Relaxed structures: Hf4Co7Ge6

In Hf4Co7Ge6, one Ge atom in 12 was replaced by Fe, Ni or Pb. All runs used one cell of 34 atoms, in which the atoms and the lattice relaxed.

Fe substituting for Ge in Hf4Co7Ge6 (Im-3m), 1 in 12, spin-polarized, relaxed in r2SCAN (doubtful):
{"group": "P4mm", "cell": {"a": 7.793, "c": 7.79}, "sites": [["Co", "1a", 0, 0, 0.0241], ["Co", "1b", 0.5, 0.5, 0.5011], ["Co", "2c", 0, 0.5, 0.2463], ["Co", "2c", 0, 0.5, 0.7486], ["Co", "4e", 0, 0.2525, 0.5048], ["Co", "4f", 0.2484, 0.5, 0.9998], ["Fe", "1a", 0, 0, 0.7118], ["Ge", "1a", 0, 0, 0.3402], ["Ge", "1b", 0.5, 0.5, 0.1818], ["Ge", "1b", 0.5, 0.5, 0.8203], ["Ge", "4e", 0, 0.3138, 0.9943], ["Ge", "4f", 0.1844, 0.5, 0.4945], ["Hf", "4d", 0.2452, 0.2452, 0.2468], ["Hf", "4d", 0.2513, 0.2513, 0.7425]]}

Fe substituting for Ge in Hf4Co7Ge6 (Im-3m), 1 in 12, spin-polarized, relaxed in PBEsol:
{"group": "P4mm", "cell": {"a": 7.712, "c": 7.773}, "sites": [["Co", "1a", 0, 0, 0.0223], ["Co", "1b", 0.5, 0.5, 0.4965], ["Co", "2c", 0, 0.5, 0.2481], ["Co", "2c", 0, 0.5, 0.7492], ["Co", "4e", 0, 0.2472, 0.5032], ["Co", "4f", 0.2488, 0.5, 0.9987], ["Fe", "1a", 0, 0, 0.7122], ["Ge", "1a", 0, 0, 0.3317], ["Ge", "1b", 0.5, 0.5, 0.1798], ["Ge", "1b", 0.5, 0.5, 0.8153], ["Ge", "4e", 0, 0.3156, 0.9968], ["Ge", "4f", 0.1822, 0.5, 0.497], ["Hf", "4d", 0.2468, 0.2468, 0.7429], ["Hf", "4d", 0.2481, 0.2481, 0.2482]]}

Ni substituting for Ge in Hf4Co7Ge6 (Im-3m), 1 in 12, relaxed in r2SCAN:
{"group": "P4mm", "cell": {"a": 7.73, "c": 7.829}, "sites": [["Co", "1a", 0, 0, 0.025], ["Co", "1b", 0.5, 0.5, 0.4918], ["Co", "2c", 0, 0.5, 0.2504], ["Co", "2c", 0, 0.5, 0.7503], ["Co", "4e", 0, 0.249, 0.4985], ["Co", "4f", 0.2495, 0.5, 0.9973], ["Ge", "1a", 0, 0, 0.3291], ["Ge", "1b", 0.5, 0.5, 0.1755], ["Ge", "1b", 0.5, 0.5, 0.8119], ["Ge", "4e", 0, 0.3173, 0.0018], ["Ge", "4f", 0.1831, 0.5, 0.5008], ["Hf", "4d", 0.2383, 0.2383, 0.7464], ["Hf", "4d", 0.2506, 0.2506, 0.2491], ["Ni", "1a", 0, 0, 0.6899]]}

Ni substituting for Ge in Hf4Co7Ge6 (Im-3m), 1 in 12, relaxed in PBEsol:
{"group": "P4mm", "cell": {"a": 7.698, "c": 7.797}, "sites": [["Co", "1a", 0, 0, 0.0251], ["Co", "1b", 0.5, 0.5, 0.4919], ["Co", "2c", 0, 0.5, 0.2503], ["Co", "2c", 0, 0.5, 0.7504], ["Co", "4e", 0, 0.2483, 0.4989], ["Co", "4f", 0.2494, 0.5, 0.9973], ["Ge", "1a", 0, 0, 0.328], ["Ge", "1b", 0.5, 0.5, 0.1766], ["Ge", "1b", 0.5, 0.5, 0.811], ["Ge", "4e", 0, 0.3163, 0.0013], ["Ge", "4f", 0.1837, 0.5, 0.5005], ["Hf", "4d", 0.2392, 0.2392, 0.7458], ["Hf", "4d", 0.2504, 0.2504, 0.249], ["Ni", "1a", 0, 0, 0.6946]]}

Ni substituting for Ge in Hf4Co7Ge6 (Im-3m), 1 in 12, relaxed in HSE06:
{"group": "P4mm", "cell": {"a": 7.715, "c": 7.816}, "sites": [["Co", "1a", 0, 0, 0.0281], ["Co", "1b", 0.5, 0.5, 0.4925], ["Co", "2c", 0, 0.5, 0.2507], ["Co", "2c", 0, 0.5, 0.7495], ["Co", "4e", 0, 0.25, 0.4991], ["Co", "4f", 0.2494, 0.5, 0.9976], ["Ge", "1a", 0, 0, 0.3317], ["Ge", "1b", 0.5, 0.5, 0.1748], ["Ge", "1b", 0.5, 0.5, 0.813], ["Ge", "4e", 0, 0.3183, 0.0019], ["Ge", "4f", 0.183, 0.5, 0.5007], ["Hf", "4d", 0.2372, 0.2372, 0.7459], ["Hf", "4d", 0.2506, 0.2506, 0.2482], ["Ni", "1a", 0, 0, 0.6864]]}

Pb substituting for Ge in Hf4Co7Ge6 (Im-3m), 1 in 12, relaxed in r2SCAN:
{"group": "P4mm", "cell": {"a": 7.827, "c": 7.847}, "sites": [["Co", "1a", 0, 0, 0.0365], ["Co", "1b", 0.5, 0.5, 0.5149], ["Co", "2c", 0, 0.5, 0.246], ["Co", "2c", 0, 0.5, 0.7483], ["Co", "4e", 0, 0.2565, 0.4971], ["Co", "4f", 0.2495, 0.5, 0.0033], ["Ge", "1a", 0, 0, 0.3332], ["Ge", "1b", 0.5, 0.5, 0.1888], ["Ge", "1b", 0.5, 0.5, 0.8335], ["Ge", "4e", 0, 0.3189, 0.995], ["Ge", "4f", 0.1809, 0.5, 0.4922], ["Hf", "4d", 0.2436, 0.2436, 0.2443], ["Hf", "4d", 0.2648, 0.2648, 0.7422], ["Pb", "1a", 0, 0, 0.7081]]}

Pb substituting for Ge in Hf4Co7Ge6 (Im-3m), 1 in 12, relaxed in PBEsol:
{"group": "P4mm", "cell": {"a": 7.791, "c": 7.816}, "sites": [["Co", "1a", 0, 0, 0.0375], ["Co", "1b", 0.5, 0.5, 0.5157], ["Co", "2c", 0, 0.5, 0.2457], ["Co", "2c", 0, 0.5, 0.7479], ["Co", "4e", 0, 0.2565, 0.4976], ["Co", "4f", 0.2494, 0.5, 0.0037], ["Ge", "1a", 0, 0, 0.3341], ["Ge", "1b", 0.5, 0.5, 0.1908], ["Ge", "1b", 0.5, 0.5, 0.8335], ["Ge", "4e", 0, 0.3178, 0.9943], ["Ge", "4f", 0.182, 0.5, 0.4915], ["Hf", "4d", 0.2432, 0.2432, 0.2439], ["Hf", "4d", 0.2649, 0.2649, 0.7419], ["Pb", "1a", 0, 0, 0.7095]]}

Pb substituting for Ge in Hf4Co7Ge6 (Im-3m), 1 in 12, relaxed in HSE06:
{"group": "P4mm", "cell": {"a": 7.818, "c": 7.809}, "sites": [["Co", "1a", 0, 0, 0.0348], ["Co", "1b", 0.5, 0.5, 0.5147], ["Co", "2c", 0, 0.5, 0.2462], ["Co", "2c", 0, 0.5, 0.7478], ["Co", "4e", 0, 0.2574, 0.4973], ["Co", "4f", 0.2499, 0.5, 0.0039], ["Ge", "1a", 0, 0, 0.3341], ["Ge", "1b", 0.5, 0.5, 0.1901], ["Ge", "1b", 0.5, 0.5, 0.834], ["Ge", "4e", 0, 0.3198, 0.9945], ["Ge", "4f", 0.1802, 0.5, 0.492], ["Hf", "4d", 0.2431, 0.2431, 0.2443], ["Hf", "4d", 0.2649, 0.2649, 0.7423], ["Pb", "1a", 0, 0, 0.707]]}
